Crystal record: Mg10Ag12CdPb (C2/m)

Mg10Ag12CdPb was derived from Mg5Ag6In (Immm) by replacing In by Pb, then replacing 50% of the Pb by Cd in an ordered pattern.

The geometry is from r2SCAN (our DFT code, 500 eV cutoff) under symmetry constraints. Values from the hybrid HSE06 (our DFT code), PBEsol (our DFT code) and the machine-learned potential PET-OMat-S follow a separate relaxation.

Computing times, on virtual CPUs of a shared Intel Xeon server
Method | k-points | One run
r2SCAN (our DFT code) | 5×5×4 | 6.4 min on 2 CPUs
r2SCAN (VASP) | 5×5×4 | not given
PBEsol (our DFT code) | 5×5×4 | 2.7 min on 2 CPUs
HSE12s (our DFT code) | 5×5×4 | 3 min on 16 CPUs
HSE06 (our DFT code) | 5×5×4 | 4.3 min on 16 CPUs
PET-OMat-S | n/a | under 1 s on 1 CPU
One run is the wall time to compute the 24-atom cell from scratch, at fixed geometry with those k-points, plus any analysis of its bands, orbitals and charges, which differs between methods.

HSE06 tends to make a metal's bands too wide and its moments too large, so a GGA is often nearer to measurement. The density of states is a broadened average over interpolated bands, and can be 20% or more from the value at the Fermi level itself.

Formation energy (eV/atom): r2SCAN gives −0.167, HSE06 gives −0.196, PBEsol gives −0.206, PET-OMat-S gives −0.206
Volume per atom (Å³): r2SCAN gives 18.51, HSE06 gives 18.89, PBEsol gives 18.12, PET-OMat-S gives 19.07
Bulk modulus (GPa): PET-OMat-S gives 60
Density of states within 0.4 eV of E_F (states/eV per atom): r2SCAN gives 0.27, HSE06 gives 0.25, PBEsol gives 0.28

It has no band gap in r2SCAN. It has none in HSE12s or HSE06 either.

At 0 K, PET-OMat-S finds no imaginary vibration at the zone centre.

The crystal is monoclinic, C2/m (No. 12), with a = 8.173 Å, b = 14.067 Å, c = 8.221 Å, β = 110.0°. Its sites are Mg 4i (0.246, 0, 0.255), 8j (0.249, 0.3369, 0.244), 4g (0, 0.1699, 0), 4h (0, 0.3328, 1/2); Ag 4i (0.607, 0, 0.372), 4i (0.873, 0, 0.104), 8j (0.372, 0.1676, 0.129), 8j (0.132, 0.1760, 0.370); Cd 2b (0, 1/2, 0); Pb 2c (0, 0, 1/2).